Relaxed structures: NpSe3

Sheets with different numbers of (001) layers were taken from layered NpSe3, stacked as in the bulk. Each sheet stands free in vacuum, and its atoms and in-plane lattice relaxed.

NpSe3 (P21/m), spin-polarized, relaxed in rVV10:
{"group": "P2_1/m", "cell": {"a": 5.71, "b": 4.132, "c": 9.447, "beta": 96.97}, "sites": [["Np", "2e", 0.2799, 0.75, 0.1536], ["Se", "2e", 0.1219, 0.25, 0.3461], ["Se", "2e", 0.2351, 0.25, 0.9331], ["Se", "2e", 0.4632, 0.75, 0.6714]]}

NpSe3 (P21/m), spin-polarized, relaxed in r2SCAN+D3(BJ):
{"group": "P2_1/m", "cell": {"a": 5.629, "b": 4.106, "c": 9.412, "beta": 97.34}, "sites": [["Np", "2e", 0.2821, 0.75, 0.1541], ["Se", "2e", 0.124, 0.25, 0.3412], ["Se", "2e", 0.2354, 0.25, 0.9368], ["Se", "2e", 0.4643, 0.75, 0.6712]]}

A sheet of NpSe3 (P21/m), 1 layer, spin-polarized, relaxed in rVV10:
8
Lattice="4.1109 0 0 0 5.7196 0 0 0 19.4893" pbc="T T F"
Se 1.028 0.232 6.568
Se 1.028 2.628 6.568
Np 3.083 1.43 8.3
Se 3.083 4.29 9.116
Se 1.028 1.43 10.374
Np 1.028 4.29 11.189
Se 3.083 3.092 12.921
Se 3.083 5.487 12.921

A sheet of NpSe3 (P21/m), 1 layer, spin-polarized, relaxed in r2SCAN+D3(BJ):
8
Lattice="4.0967 0 0 0 5.6432 0 0 0 19.4893" pbc="T T F"
Se 1.024 0.242 6.601
Se 1.024 2.579 6.601
Np 3.073 1.411 8.301
Se 3.073 4.232 9.155
Se 1.024 1.411 10.334
Np 1.024 4.232 11.189
Se 3.073 3.064 12.888
Se 3.073 5.401 12.888

A sheet of NpSe3 (P21/m), 2 layers, spin-polarized, relaxed in rVV10:
16
Lattice="4.1204 0 0 0 5.7146 0 0 0 28.8662" pbc="T T F"
Se 1.03 0.233 6.55
Se 1.03 2.628 6.566
Np 3.09 1.421 8.287
Se 3.09 4.282 9.103
Se 1.03 1.417 10.36
Np 1.03 4.286 11.173
Se 3.09 3.024 12.824
Se 3.09 5.414 12.977
Se 1.03 1.449 15.889
Se 1.03 3.839 16.042
Np 3.09 2.578 17.693
Se 3.09 5.446 18.506
Se 1.03 2.581 19.763
Np 1.03 5.442 20.579
Se 3.09 0.916 22.317
Se 3.09 4.236 22.3

A sheet of NpSe3 (P21/m), 2 layers, spin-polarized, relaxed in r2SCAN+D3(BJ):
16
Lattice="4.1007 0 0 0 5.6363 0 0 0 28.8662" pbc="T T F"
Se 1.025 0.224 6.617
Se 1.025 2.56 6.606
Np 3.076 1.399 8.309
Se 3.076 4.214 9.163
Se 1.025 1.39 10.342
Np 1.025 4.22 11.194
Se 3.076 2.995 12.823
Se 3.076 5.328 12.948
Se 1.025 1.442 15.918
Se 1.025 3.774 16.043
Np 3.076 2.549 17.672
Se 3.076 5.38 18.524
Se 1.025 2.555 19.703
Np 1.025 5.371 20.557
Se 3.076 0.909 22.249
Se 3.076 4.209 22.26
